Crystal record: InLiO (C2/m)

InLiO was built from InCuO (C2/m; itself made from Cu2O by substitution) by replacing Cu by Li.

Method
The geometry is from PBEsol (Quantum ESPRESSO, 50 Ry cutoff) under symmetry constraints.

Computing times, on virtual CPUs of a shared server
Method | k-points | One run
PBEsol (Quantum ESPRESSO) | 7×7×4 | 2.8 min on 8 CPUs
One run is the wall time to compute the 12-atom cell from scratch, at fixed geometry with those k-points, plus any analysis of its bands, orbitals and charges, which differs between methods.

A machine-learned potential finds that this structure, once disturbed, distorts and gains at least 89 meV per atom. The density of states is a broadened average over interpolated bands, and can be 20% or more from the value at the Fermi level itself.

Properties
Property | PBEsol
Formation energy (eV/atom) | −1.102
Volume per atom (Å³) | 16.23
Density of states within 0.4 eV of E_F (states/eV per atom) | 0.17

It has no band gap in PBEsol, and the states at the Fermi level are mainly In p, O p and In s. Local-orbital PBE in the program SIESTA disagrees on the volume per atom, giving 18.14 Å³. The machine-learned potential SevenNet-l3i5 has no result, as it relaxes the crystal to another structure.

Structure
The crystal is monoclinic, C2/m (No. 12), with a = 6.353 Å, b = 7.509 Å, c = 8.422 Å, β = 104.2°. Its sites are O 4i (0.735, 0, 0.024), 4i (0.299, 0, 0.639); Li 4e (1/4, 1/4, 0), 4i (0.516, 0, 0.155); In 4i (0.013, 0, 0.748), 4f (1/4, 1/4, 1/2).